Relaxed structures: Si7C

In Si7C, one C atom in 4 (site 2 of 2) was replaced by B, P or Ga. All runs used one cell of 32 atoms, in which the atoms and the lattice relaxed.

B substituting for C (site 2 of 2) in Si7C (Cm), 1 in 4, relaxed in r2SCAN:
32
Lattice="-6.8726 -1.805 -0.0346 0.0005 -7.2222 -0.0032 1.0065 1.8102 11.2562" pbc="T T T"
Si -3.527 -7.187 0.561
Si -3.548 -3.643 0.558
Si -6.719 -7.211 1.202
Si -6.76 -3.617 1.176
Si -1.295 -7.197 1.604
Si -1.317 -3.634 1.599
C -4.929 -7.182 1.981
C -4.958 -3.647 1.973
Si -4.832 -5.411 3.041
Si -4.825 -1.807 3.019
Si -1.607 -3.606 3.862
Si -1.612 0.001 3.866
Si -2.89 -5.412 4.362
Si -2.898 -1.806 4.352
Si -6.405 -5.405 4.827
Si -6.408 -1.812 4.837
Si -6.268 -7.208 6.264
Si -6.245 -3.621 6.3
Si -3.061 -5.422 6.669
Si -3.077 -1.796 6.66
Si -4.263 -7.217 7.38
Si -4.219 -3.614 7.41
Si -1.105 -5.41 7.915
Si -1.121 -1.807 7.902
Si -1.128 -3.599 9.43
Si -1.057 -0.007 9.38
Si -4.292 -3.612 9.729
Si -4.341 0.014 9.684
Si -5.698 -1.805 10.145
Si -5.731 -5.411 10.174
C -2.609 -3.608 10.748
B -2.594 0.01 10.746

B substituting for C (site 2 of 2) in Si7C (Cm), 1 in 4, relaxed in PBEsol (doubtful: it relaxed to a cell whose proportions differ from the given one's by over 8%):
32
Lattice="-6.8573 -1.7956 -0.0352 0.0007 -7.1853 -0.0034 1.0054 1.8012 11.2264" pbc="T T T"
Si -3.525 -7.147 0.559
Si -3.551 -3.626 0.555
Si -6.695 -7.173 1.2
Si -6.74 -3.6 1.17
Si -1.294 -7.159 1.588
Si -1.32 -3.617 1.581
C -4.911 -7.146 1.976
C -4.946 -3.627 1.967
Si -4.824 -5.382 3.016
Si -4.819 -1.798 2.985
Si -1.592 -3.585 3.849
Si -1.598 -0.002 3.854
Si -2.888 -5.383 4.337
Si -2.903 -1.798 4.325
Si -6.375 -5.375 4.813
Si -6.378 -1.805 4.821
Si -6.252 -7.171 6.255
Si -6.222 -3.603 6.295
Si -3.047 -5.397 6.638
Si -3.068 -1.785 6.627
Si -4.25 -7.18 7.371
Si -4.198 -3.597 7.404
Si -1.105 -5.381 7.901
Si -1.122 -1.798 7.883
Si -1.141 -3.578 9.419
Si -1.069 -0.009 9.369
Si -4.276 -3.596 9.715
Si -4.324 0.016 9.669
Si -5.728 -5.383 10.139
Si -5.692 -1.796 10.107
C -2.607 -3.589 10.739
B -2.589 0.011 10.736

P substituting for C (site 2 of 2) in Si7C (Cm), 1 in 4, relaxed in r2SCAN:
32
Lattice="-6.8442 -1.8688 -0.0302 -0.0022 -7.4675 -0.0001 0.9972 1.8672 11.2377" pbc="T T T"
Si -3.472 -7.189 0.702
Si -3.528 -4.011 0.686
Si -6.681 -7.442 1.245
Si 0.066 -1.895 1.241
Si -1.291 -3.783 1.634
Si -1.217 -7.419 1.668
C -4.899 -7.322 2.01
C -4.964 -3.873 1.992
Si -4.813 -5.594 3.033
Si -4.831 -1.882 2.957
Si -1.651 -3.726 3.887
Si -1.662 -0.008 3.906
Si -2.913 -1.876 4.325
Si -2.874 -5.591 4.364
Si -6.393 -5.589 4.818
Si -6.392 -1.889 4.823
Si -6.249 -7.458 6.198
Si -6.221 -3.754 6.256
Si -3.104 -1.881 6.637
Si -3.074 -5.592 6.667
Si -4.217 -7.465 7.288
Si -4.193 -3.741 7.39
Si -1.095 -5.554 7.893
Si -1.132 -1.921 7.867
Si -0.9 -0.02 9.188
Si -1.107 -3.719 9.404
Si -4.536 0.023 9.556
Si -4.284 -3.75 9.713
Si -5.697 -5.552 10.196
Si -5.619 -1.907 10.17
C -2.589 -3.74 10.739
P -2.589 0.008 10.773

P substituting for C (site 2 of 2) in Si7C (Cm), 1 in 4, relaxed in PBEsol (doubtful: it relaxed to a cell whose proportions differ from the given one's by over 8%):
32
Lattice="-6.821 -1.8648 -0.0306 -0.0027 -7.4496 -0.0003 0.9947 1.8631 11.1905" pbc="T T T"
Si -3.457 -7.171 0.702
Si -3.519 -4.003 0.684
Si -6.649 -7.428 1.248
Si 0.069 -1.887 1.244
Si -1.285 -3.775 1.618
Si -1.214 -7.4 1.663
C -4.875 -7.32 2.007
C -4.947 -3.851 1.986
Si -4.827 -1.877 2.897
Si -4.798 -5.58 3.001
Si -1.64 -3.712 3.873
Si -1.66 -0.012 3.902
Si -2.87 -5.572 4.335
Si -2.926 -1.876 4.283
Si -6.357 -5.573 4.796
Si -6.355 -1.886 4.79
Si -6.226 -7.443 6.172
Si -6.192 -3.742 6.233
Si -3.061 -5.575 6.632
Si -3.099 -1.881 6.59
Si -4.194 -7.447 7.258
Si -4.174 -3.732 7.374
Si -1.135 -1.921 7.828
Si -1.09 -5.539 7.868
Si -0.906 -0.025 9.156
Si -1.115 -3.708 9.375
Si -4.519 0.026 9.521
Si -4.26 -3.743 9.689
Si -5.6 -1.905 10.127
Si -5.685 -5.535 10.151
C -2.579 -3.732 10.707
P -2.581 0.009 10.751

Ga substituting for C (site 2 of 2) in Si7C (Cm), 1 in 4, relaxed in r2SCAN:
32
Lattice="-6.9167 -1.8348 -0.0307 0.0065 -7.3632 -0.0075 1.0032 1.8514 11.3491" pbc="T T T"
Si -3.509 -7.145 0.686
Si -3.572 -3.888 0.665
Si -6.73 -7.331 1.248
Si 0.077 -1.859 1.218
Si -1.323 -3.741 1.635
Si -1.258 -7.3 1.662
C -5.033 -3.775 2.027
C -4.952 -7.249 2.051
Si -4.888 -5.506 3.121
Si -4.87 -1.841 3.076
Si -1.639 -3.668 3.902
Si -1.654 0.002 3.926
Si -2.904 -5.506 4.415
Si -2.922 -1.844 4.395
Si -6.47 -5.493 4.857
Si 0.436 -0.023 4.924
Si -6.329 -7.323 6.241
Si -6.279 -3.715 6.33
Si -3.073 -5.514 6.739
Si -3.131 -1.836 6.72
Si -4.313 -7.343 7.341
Si -4.245 -3.691 7.475
Si -1.129 -1.898 7.911
Si -1.077 -5.472 7.955
Si -0.834 -0.035 9.23
Si -1.147 -3.651 9.526
Si -4.593 0.077 9.615
Si -4.306 -3.686 9.823
Si -5.669 -1.856 10.227
Si -5.803 -5.457 10.29
Ga -2.576 0.031 10.818
C -2.631 -3.679 10.867

Ga substituting for C (site 2 of 2) in Si7C (Cm), 1 in 4, relaxed in PBEsol (doubtful: it relaxed to a cell whose proportions differ from the given one's by over 8%):
32
Lattice="-6.8985 -1.8269 -0.0323 0.0067 -7.3324 -0.0086 1.0028 1.8453 11.3155" pbc="T T T"
Si -3.498 -7.11 0.69
Si -3.575 -3.875 0.665
Si 0.079 -1.854 1.217
Si -6.699 -7.302 1.252
Si -1.324 -3.73 1.614
Si -1.252 -7.269 1.651
C -4.929 -7.224 2.05
C -5.022 -3.753 2.022
Si -4.866 -1.832 3.032
Si -4.876 -5.48 3.095
Si -1.627 -3.646 3.885
Si -1.648 -0.002 3.917
Si -2.899 -5.478 4.39
Si -2.933 -1.838 4.366
Si -6.441 -5.465 4.834
Si -6.452 -1.854 4.871
Si -6.315 -7.291 6.218
Si -6.254 -3.701 6.318
Si -3.052 -5.489 6.71
Si -3.126 -1.83 6.686
Si -4.3 -7.309 7.315
Si -4.227 -3.679 7.465
Si -1.067 -5.44 7.942
Si -1.132 -1.901 7.882
Si -0.83 -0.042 9.202
Si -1.16 -3.63 9.517
Si -4.578 0.091 9.588
Si -4.284 -3.674 9.806
Si -5.647 -1.846 10.191
Si -5.8 -5.423 10.262
Ga -2.561 0.035 10.796
C -2.626 -3.663 10.85
